Relaxed structures: Zr2TaC3

In Zr2TaC3, every Zr atom was replaced by Al, Ti or Hf. Each began in the structure of Zr2TaC3, and the atoms and the lattice relaxed within its symmetry.

Zr2TaC3 (P-3m1), relaxed in LDA (VASP):
{"group": "P-3m1", "cell": {"a": 3.225, "c": 7.93}, "sites": [["C", "1a", 0, 0, 0], ["C", "2d", "1/3", "2/3", 0.3446], ["Ta", "1b", 0, 0, 0.5], ["Zr", "2d", "1/3", "2/3", 0.8303]]}

Zr2TaC3 (P-3m1), relaxed in MS0 (VASP):
{"group": "P-3m1", "cell": {"a": 3.258, "c": 8.009}, "sites": [["C", "1a", 0, 0, 0], ["C", "2d", "1/3", "2/3", 0.345], ["Ta", "1b", 0, 0, 0.5], ["Zr", "2d", "1/3", "2/3", 0.8299]]}

Zr2TaC3 (P-3m1), relaxed in HSE06 (our DFT code):
{"group": "P-3m1", "cell": {"a": 3.25, "c": 7.99}, "sites": [["C", "1a", 0, 0, 0], ["C", "2d", "1/3", "2/3", 0.3447], ["Ta", "1b", 0, 0, 0.5], ["Zr", "2d", "1/3", "2/3", 0.8306]]}

Al2TaC3 (P-3m1), relaxed in LDA (VASP):
{"group": "P-3m1", "cell": {"a": 3.05, "c": 7.462}, "sites": [["Al", "2d", "1/3", "2/3", 0.841], ["C", "1a", 0, 0, 0], ["C", "2d", "1/3", "2/3", 0.3311], ["Ta", "1b", 0, 0, 0.5]]}

Al2TaC3 (P-3m1), relaxed in r2SCAN (VASP):
{"group": "P-3m1", "cell": {"a": 3.079, "c": 7.5}, "sites": [["Al", "2d", "1/3", "2/3", 0.8428], ["C", "1a", 0, 0, 0], ["C", "2d", "1/3", "2/3", 0.3322], ["Ta", "1b", 0, 0, 0.5]]}

Al2TaC3 (P-3m1), relaxed in MS0 (VASP):
{"group": "P-3m1", "cell": {"a": 3.069, "c": 7.5}, "sites": [["Al", "2d", "1/3", "2/3", 0.8411], ["C", "1a", 0, 0, 0], ["C", "2d", "1/3", "2/3", 0.3318], ["Ta", "1b", 0, 0, 0.5]]}

Al2TaC3 (P-3m1), relaxed in HSE06 (our DFT code):
{"group": "P-3m1", "cell": {"a": 3.077, "c": 7.479}, "sites": [["Al", "2d", "1/3", "2/3", 0.8421], ["C", "1a", 0, 0, 0], ["C", "2d", "1/3", "2/3", 0.3337], ["Ta", "1b", 0, 0, 0.5]]}

Al2TaC3 (P-3m1), relaxed in rev-vdW-DF2 (CP2K):
{"group": "P-3m1", "cell": {"a": 3.081, "c": 7.516}, "sites": [["Al", "2d", "1/3", "2/3", 0.8404], ["C", "1a", 0, 0, 0], ["C", "2d", "1/3", "2/3", 0.333], ["Ta", "1b", 0, 0, 0.5]]}

Ti2TaC3 (P-3m1), relaxed in LDA (VASP):
{"group": "P-3m1", "cell": {"a": 3.063, "c": 7.463}, "sites": [["C", "1a", 0, 0, 0], ["C", "2d", "1/3", "2/3", 0.3285], ["Ta", "1b", 0, 0, 0.5], ["Ti", "2d", "1/3", "2/3", 0.838]]}

Ti2TaC3 (P-3m1), relaxed in MS0 (VASP):
{"group": "P-3m1", "cell": {"a": 3.096, "c": 7.568}, "sites": [["C", "1a", 0, 0, 0], ["C", "2d", "1/3", "2/3", 0.3298], ["Ta", "1b", 0, 0, 0.5], ["Ti", "2d", "1/3", "2/3", 0.8367]]}

Ti2TaC3 (P-3m1), relaxed in rev-vdW-DF2 (CP2K):
{"group": "P-3m1", "cell": {"a": 3.097, "c": 7.549}, "sites": [["C", "1a", 0, 0, 0], ["C", "2d", "1/3", "2/3", 0.3305], ["Ta", "1b", 0, 0, 0.5], ["Ti", "2d", "1/3", "2/3", 0.8379]]}

Hf2TaC3 (P-3m1), relaxed in MS0 (VASP):
{"group": "P-3m1", "cell": {"a": 3.219, "c": 7.905}, "sites": [["C", "1a", 0, 0, 0], ["C", "2d", "1/3", "2/3", 0.3407], ["Hf", "2d", "1/3", "2/3", 0.8312], ["Ta", "1b", 0, 0, 0.5]]}

Hf2TaC3 (P-3m1), relaxed in HSE06 (our DFT code):
{"group": "P-3m1", "cell": {"a": 3.23, "c": 7.927}, "sites": [["C", "1a", 0, 0, 0], ["C", "2d", "1/3", "2/3", 0.342], ["Hf", "2d", "1/3", "2/3", 0.8313], ["Ta", "1b", 0, 0, 0.5]]}

Hf2TaC3 (P-3m1), relaxed in rev-vdW-DF2 (CP2K):
{"group": "P-3m1", "cell": {"a": 3.225, "c": 7.92}, "sites": [["C", "1a", 0, 0, 0], ["C", "2d", "1/3", "2/3", 0.3413], ["Hf", "2d", "1/3", "2/3", 0.8314], ["Ta", "1b", 0, 0, 0.5]]}

Al2TaC3 (P-3m1), held on the lattice of Zr2TaC3, relaxed in PBEsol (our DFT code):
{"group": "P-3m1", "cell": {"a": 3.239, "c": 7.964}, "sites": [["Al", "2d", "1/3", "2/3", 0.8429], ["C", "1a", 0, 0, 0], ["C", "2d", "1/3", "2/3", 0.3425], ["Ta", "1b", 0, 0, 0.5]]}

Al2TaC3 (P-3m1), held on the lattice of Zr2TaC3, relaxed in LDA (VASP):
{"group": "P-3m1", "cell": {"a": 3.225, "c": 7.93}, "sites": [["Al", "2d", "1/3", "2/3", 0.8431], ["C", "1a", 0, 0, 0], ["C", "2d", "1/3", "2/3", 0.3421], ["Ta", "1b", 0, 0, 0.5]]}

Al2TaC3 (P-3m1), held on the lattice of Zr2TaC3, relaxed in r2SCAN (VASP):
{"group": "P-3m1", "cell": {"a": 3.265, "c": 8.031}, "sites": [["Al", "2d", "1/3", "2/3", 0.8474], ["C", "1a", 0, 0, 0], ["C", "2d", "1/3", "2/3", 0.3438], ["Ta", "1b", 0, 0, 0.5]]}

Al2TaC3 (P-3m1), held on the lattice of Zr2TaC3, relaxed in MS0 (VASP):
{"group": "P-3m1", "cell": {"a": 3.258, "c": 8.009}, "sites": [["Al", "2d", "1/3", "2/3", 0.8462], ["C", "1a", 0, 0, 0], ["C", "2d", "1/3", "2/3", 0.3436], ["Ta", "1b", 0, 0, 0.5]]}

Al2TaC3 (P-3m1), held on the lattice of Zr2TaC3, relaxed in HSE06 (our DFT code):
{"group": "P-3m1", "cell": {"a": 3.25, "c": 7.99}, "sites": [["Al", "2d", "1/3", "2/3", 0.8454], ["C", "1a", 0, 0, 0], ["C", "2d", "1/3", "2/3", 0.344], ["Ta", "1b", 0, 0, 0.5]]}

Al2TaC3 (P-3m1), held on the lattice of Zr2TaC3, relaxed in rev-vdW-DF2 (CP2K):
{"group": "P-3m1", "cell": {"a": 3.262, "c": 8.028}, "sites": [["Al", "2d", "1/3", "2/3", 0.8429], ["C", "1a", 0, 0, 0], ["C", "2d", "1/3", "2/3", 0.3442], ["Ta", "1b", 0, 0, 0.5]]}
